Relaxed structures: Ni4AlAs3

A uniaxial stress strained Ni4AlAs3 along [0001]. Positive strain is tensile. Indices refer to the conventional cell of the ordered crystal (P-6m2). The atoms and the rest of the lattice relaxed, so that the only stress is the imposed one.

Ni4AlAs3 (P-6m2), -0.5% uniaxial strain along [0001], relaxed in PBEsol (VASP):
{"group": "P-6m2", "cell": {"a": 3.617, "c": 9.699}, "sites": [["Al", "1e", "2/3", "1/3", 0], ["As", "1f", "2/3", "1/3", 0.5], ["As", "2h", "1/3", "2/3", 0.2397], ["Ni", "2g", 0, 0, 0.1269], ["Ni", "2g", 0, 0, 0.375]]}

Ni4AlAs3 (P-6m2), -1% uniaxial strain along [0001], relaxed in PBEsol (VASP):
{"group": "P-6m2", "cell": {"a": 3.623, "c": 9.651}, "sites": [["Al", "1e", "2/3", "1/3", 0], ["As", "1f", "2/3", "1/3", 0.5], ["As", "2h", "1/3", "2/3", 0.2395], ["Ni", "2g", 0, 0, 0.1268], ["Ni", "2g", 0, 0, 0.375]]}

Ni4AlAs3 (P-6m2), -1.5% uniaxial strain along [0001], relaxed in PBEsol (VASP):
{"group": "P-6m2", "cell": {"a": 3.628, "c": 9.602}, "sites": [["Al", "1e", "2/3", "1/3", 0], ["As", "1f", "2/3", "1/3", 0.5], ["As", "2h", "1/3", "2/3", 0.2392], ["Ni", "2g", 0, 0, 0.1268], ["Ni", "2g", 0, 0, 0.3751]]}

Ni4AlAs3 (P-6m2), -1.5% uniaxial strain along [0001], other dimensions held, relaxed in PBEsol (VASP):
{"group": "P-6m2", "cell": {"a": 3.611, "c": 9.602}, "sites": [["Al", "1e", "2/3", "1/3", 0], ["As", "1f", "2/3", "1/3", 0.5], ["As", "2h", "1/3", "2/3", 0.2395], ["Ni", "2g", 0, 0, 0.1268], ["Ni", "2g", 0, 0, 0.375]]}
